Relaxed structures: YPd3Au4

Films of YPd3Au4 with (100) faces were cut to different thicknesses. Each has the bulk's composition, and bare surfaces. Indices refer to the conventional cell of the ordered crystal (I4/mmm). On the tetragonal axes of the simpler crystal in which Y and Pd aren't told apart, (100) is of the type {110}. The in-plane lattice was held at the bulk's, and all atoms relaxed.

YPd3Au4 (I4/mmm), relaxed in PBEsol:
{"group": "I4/mmm", "cell": {"a": 4.062, "c": 16.389}, "sites": [["Au", "8g", 0, 0.5, 0.1306], ["Pd", "2b", 0, 0, 0.5], ["Pd", "4e", 0, 0, 0.2529], ["Y", "2a", 0, 0, 0]]}

The (100) surface of YPd3Au4 (I4/mmm), 4.1 Å film, relaxed in r2SCAN:
16
Lattice="16.2237 0 0 0 4.1496 0 0 0 15.0306" pbc="T T F"
Y 8.112 2.075 6.277
Au 5.938 0 6.42
Au 10.285 0 6.42
Au 1.987 0 6.592
Au 14.236 0 6.592
Pd 4.045 2.075 6.575
Pd 12.179 2.075 6.575
Pd 0 2.075 6.781
Pd 8.112 0 8.25
Au 6.125 2.075 8.438
Au 10.099 2.075 8.438
Pd 4.067 0 8.456
Pd 12.157 0 8.456
Au 2.173 2.075 8.611
Au 14.05 2.075 8.611
Y 0 0 8.753

The (100) surface of YPd3Au4 (I4/mmm), 4.1 Å film, relaxed in PBEsol:
16
Lattice="16.3858 0 0 0 4.0624 0 0 0 15.0306" pbc="T T F"
Y 8.193 2.031 6.283
Au 5.992 0 6.458
Au 10.394 0 6.458
Au 2.017 0 6.621
Au 14.369 0 6.621
Pd 4.084 2.031 6.579
Pd 12.302 2.031 6.579
Pd 0 2.031 6.806
Pd 8.193 0 8.225
Au 6.176 2.031 8.41
Au 10.21 2.031 8.41
Pd 4.109 0 8.452
Pd 12.277 0 8.452
Au 2.201 2.031 8.573
Au 14.184 2.031 8.573
Y 0 0 8.748

The (100) surface of YPd3Au4 (I4/mmm), 6.1 Å film, relaxed in r2SCAN:
24
Lattice="16.2237 0 0 0 4.1496 0 0 0 17.0612" pbc="T T F"
Y 8.112 2.075 6.272
Au 6.001 0 6.45
Au 10.223 0 6.45
Au 2.133 0 6.527
Au 14.09 0 6.527
Pd 0 2.075 6.572
Pd 4.097 2.075 6.563
Pd 12.127 2.075 6.563
Y 0 0 8.531
Pd 4.153 0 8.531
Pd 8.112 0 8.531
Pd 12.071 0 8.531
Au 2.17 2.075 8.531
Au 6.143 2.075 8.531
Au 10.081 2.075 8.531
Au 14.054 2.075 8.531
Au 2.133 0 10.534
Au 14.09 0 10.534
Pd 0 2.075 10.489
Pd 4.097 2.075 10.499
Pd 12.127 2.075 10.499
Au 6.001 0 10.611
Au 10.223 0 10.611
Y 8.112 2.075 10.789

The (100) surface of YPd3Au4 (I4/mmm), 6.1 Å film, relaxed in PBEsol:
24
Lattice="16.3858 0 0 0 4.0624 0 0 0 17.0612" pbc="T T F"
Y 8.193 2.031 6.317
Au 6.057 0 6.523
Au 10.329 0 6.523
Au 2.159 0 6.562
Au 14.227 0 6.562
Pd 0 2.031 6.598
Pd 4.139 2.031 6.59
Pd 12.247 2.031 6.59
Y 0 0 8.531
Pd 4.171 0 8.531
Pd 8.193 0 8.531
Pd 12.214 0 8.531
Au 2.182 2.031 8.531
Au 6.196 2.031 8.531
Au 10.189 2.031 8.531
Au 14.203 2.031 8.531
Au 2.159 0 10.499
Au 6.057 0 10.538
Au 10.329 0 10.538
Au 14.227 0 10.499
Pd 0 2.031 10.463
Pd 4.139 2.031 10.472
Pd 12.247 2.031 10.472
Y 8.193 2.031 10.744

The (100) surface of YPd3Au4 (I4/mmm), 8.1 Å film, relaxed in r2SCAN:
32
Lattice="16.2237 0 0 0 4.1496 0 0 0 19.0919" pbc="T T F"
Y 8.112 2.075 6.356
Au 2.176 0 6.479
Au 5.987 0 6.503
Au 10.237 0 6.503
Au 14.047 0 6.479
Pd 0 2.075 6.501
Pd 4.081 2.075 6.526
Pd 12.142 2.075 6.526
Y 0 0 8.401
Pd 4.107 0 8.54
Pd 8.112 0 8.512
Pd 12.116 0 8.54
Au 2.138 2.075 8.49
Au 6.061 2.075 8.545
Au 10.162 2.075 8.545
Au 14.086 2.075 8.49
Au 2.05 0 10.547
Au 14.173 0 10.547
Au 5.974 0 10.602
Au 10.25 0 10.602
Pd 0 2.075 10.58
Pd 4.004 2.075 10.552
Pd 12.219 2.075 10.552
Y 8.112 2.075 10.691
Pd 4.03 0 12.566
Pd 8.112 0 12.59
Pd 12.193 0 12.566
Au 2.125 2.075 12.589
Au 5.936 2.075 12.613
Au 10.288 2.075 12.613
Au 14.099 2.075 12.589
Y 0 0 12.736

The (100) surface of YPd3Au4 (I4/mmm), 8.1 Å film, relaxed in PBEsol:
32
Lattice="16.3858 0 0 0 4.0624 0 0 0 19.0919" pbc="T T F"
Y 8.193 2.031 6.4
Au 2.188 0 6.537
Au 14.198 0 6.537
Pd 0 2.031 6.535
Au 6.041 0 6.571
Au 10.345 0 6.571
Pd 4.12 2.031 6.585
Pd 12.266 2.031 6.585
Y 0 0 8.419
Pd 8.193 0 8.507
Au 2.148 2.031 8.513
Au 14.238 2.031 8.513
Pd 4.138 0 8.558
Pd 12.247 0 8.558
Au 6.124 2.031 8.56
Au 10.262 2.031 8.56
Au 2.069 0 10.532
Au 14.317 0 10.532
Pd 4.054 2.031 10.534
Pd 12.331 2.031 10.534
Au 6.045 0 10.579
Au 10.341 0 10.579
Pd 0 2.031 10.585
Y 8.193 2.031 10.672
Pd 4.073 0 12.507
Pd 12.312 0 12.507
Au 2.152 2.031 12.521
Au 14.234 2.031 12.521
Pd 8.193 0 12.556
Au 6.005 2.031 12.555
Au 10.381 2.031 12.555
Y 0 0 12.692

The (100) surface of YPd3Au4 (I4/mmm), 10.2 Å film, relaxed in r2SCAN:
40
Lattice="16.2237 0 0 0 4.1496 0 0 0 21.1225" pbc="T T F"
Y 8.112 2.075 6.28
Au 5.981 0 6.441
Au 10.243 0 6.441
Au 2.133 0 6.475
Au 14.09 0 6.475
Pd 0 2.075 6.524
Pd 4.049 2.075 6.497
Pd 12.175 2.075 6.497
Y 0 0 8.439
Pd 8.112 0 8.444
Pd 4.107 0 8.494
Pd 12.116 0 8.494
Au 2.146 2.075 8.512
Au 6.041 2.075 8.486
Au 10.182 2.075 8.486
Au 14.077 2.075 8.512
Au 2.101 0 10.561
Au 5.983 0 10.561
Au 10.24 0 10.561
Au 14.123 0 10.561
Pd 0 2.075 10.561
Pd 4.033 2.075 10.561
Y 8.112 2.075 10.561
Pd 12.19 2.075 10.561
Pd 4.107 0 12.629
Pd 12.116 0 12.629
Au 2.146 2.075 12.61
Au 6.041 2.075 12.636
Au 10.182 2.075 12.636
Au 14.077 2.075 12.61
Y 0 0 12.683
Pd 8.112 0 12.678
Au 2.133 0 14.647
Au 14.09 0 14.647
Pd 0 2.075 14.599
Pd 4.049 2.075 14.625
Pd 12.175 2.075 14.625
Au 5.981 0 14.681
Au 10.243 0 14.681
Y 8.112 2.075 14.842

The (100) surface of YPd3Au4 (I4/mmm), 10.2 Å film, relaxed in PBEsol:
40
Lattice="16.3858 0 0 0 4.0624 0 0 0 21.1225" pbc="T T F"
Y 8.193 2.031 6.346
Au 6.033 0 6.533
Au 10.352 0 6.533
Au 2.161 0 6.563
Au 14.225 0 6.563
Pd 0 2.031 6.58
Pd 4.094 2.031 6.579
Pd 12.292 2.031 6.579
Y 0 0 8.473
Pd 4.146 0 8.541
Pd 8.193 0 8.455
Pd 12.24 0 8.541
Au 6.11 2.031 8.525
Au 10.275 2.031 8.525
Au 2.159 2.031 8.553
Au 14.227 2.031 8.553
Au 2.123 0 10.561
Au 6.058 0 10.561
Au 10.328 0 10.561
Au 14.263 0 10.561
Pd 0 2.031 10.561
Pd 4.081 2.031 10.561
Y 8.193 2.031 10.561
Pd 12.305 2.031 10.561
Y 0 0 12.65
Pd 4.146 0 12.582
Pd 12.24 0 12.582
Au 2.159 2.031 12.57
Au 6.11 2.031 12.597
Au 10.275 2.031 12.597
Au 14.227 2.031 12.57
Pd 8.193 0 12.668
Pd 0 2.031 14.542
Pd 4.094 2.031 14.544
Pd 12.292 2.031 14.544
Au 2.161 0 14.56
Au 6.033 0 14.59
Au 10.352 0 14.59
Au 14.225 0 14.56
Y 8.193 2.031 14.776
